Relaxed structures: BaSrTi2O6

A uniaxial stress strained BaSrTi2O6 along [100]. Positive strain is tensile. The atoms and the rest of the lattice relaxed, so that the only stress is the imposed one.

BaSrTi2O6 (Pm), -3% uniaxial strain along [100], relaxed in PBE (GPAW):
{"group": "Pm", "cell": {"a": 3.913, "b": 3.979, "c": 8.246, "beta": 90.0}, "sites": [["Ba", "1a", 0.996, 0, 0.0061], ["O", "1a", 0.4959, 0, 0.7331], ["O", "1a", 0.4959, 0, 0.2519], ["O", "1b", 0.4959, 0.5, 0.4909], ["O", "1b", 0.496, 0.5, 0.9809], ["O", "1b", 0.9959, 0.5, 0.7313], ["O", "1b", 0.9959, 0.5, 0.248], ["Sr", "1a", 0.996, 0, 0.5108], ["Ti", "1b", 0.496, 0.5, 0.2708], ["Ti", "1b", 0.4962, 0.5, 0.756]]}

BaSrTi2O6 (Pm), -1.5% uniaxial strain along [100], relaxed in PBE (GPAW):
{"group": "Pm", "cell": {"a": 3.974, "b": 3.969, "c": 8.148, "beta": 90.25}, "sites": [["Ba", "1a", 0.0003, 0, 0.9957], ["O", "1a", 0.4883, 0, 0.7492], ["O", "1a", 0.49, 0, 0.2663], ["O", "1b", 0.4892, 0.5, 0.5081], ["O", "1b", 0.4939, 0.5, 0.0159], ["O", "1b", 0.9874, 0.5, 0.749], ["O", "1b", 0.9881, 0.5, 0.2665], ["Sr", "1a", 0.0053, 0, 0.4921], ["Ti", "1b", 0.5074, 0.5, 0.7322], ["Ti", "1b", 0.5098, 0.5, 0.2453]]}

BaSrTi2O6 (Pm), +1.5% uniaxial strain along [100], relaxed in PBE (GPAW):
{"group": "Pm", "cell": {"a": 4.095, "b": 3.955, "c": 7.982, "beta": 90.34}, "sites": [["Ba", "1a", 0.0078, 0, 0.999], ["O", "1a", 0.4812, 0, 0.7494], ["O", "1a", 0.4837, 0, 0.2634], ["O", "1b", 0.476, 0.5, 0.5055], ["O", "1b", 0.4902, 0.5, 0.0092], ["O", "1b", 0.9739, 0.5, 0.7444], ["O", "1b", 0.9752, 0.5, 0.2638], ["Sr", "1a", 0.024, 0, 0.4972], ["Ti", "1b", 0.5228, 0.5, 0.7388], ["Ti", "1b", 0.5251, 0.5, 0.2496]]}

BaSrTi2O6 (Pm), +3% uniaxial strain along [100], relaxed in PBE (GPAW):
{"group": "Pm", "cell": {"a": 4.155, "b": 3.948, "c": 7.923, "beta": 90.26}, "sites": [["Ba", "1a", 0.0112, 0, 0.0003], ["O", "1a", 0.4793, 0, 0.7487], ["O", "1a", 0.4811, 0, 0.2612], ["O", "1b", 0.4704, 0.5, 0.5041], ["O", "1b", 0.489, 0.5, 0.0062], ["O", "1b", 0.9686, 0.5, 0.7426], ["O", "1b", 0.9696, 0.5, 0.2632], ["Sr", "1a", 0.033, 0, 0.4993], ["Ti", "1b", 0.528, 0.5, 0.7422], ["Ti", "1b", 0.5295, 0.5, 0.2524]]}

BaSrTi2O6 (Pm), +3% uniaxial strain along [100], other dimensions held, relaxed in PBE (GPAW):
{"group": "Pm", "cell": {"a": 4.155, "b": 3.962, "c": 8.058, "beta": 90.36}, "sites": [["Ba", "1a", 0.011, 0, 0.998], ["O", "1a", 0.4775, 0, 0.751], ["O", "1a", 0.481, 0, 0.2642], ["O", "1b", 0.473, 0.5, 0.5067], ["O", "1b", 0.4906, 0.5, 0.012], ["O", "1b", 0.9678, 0.5, 0.7438], ["O", "1b", 0.9701, 0.5, 0.2645], ["Sr", "1a", 0.0329, 0, 0.4955], ["Ti", "1b", 0.5265, 0.5, 0.7362], ["Ti", "1b", 0.5294, 0.5, 0.248]]}
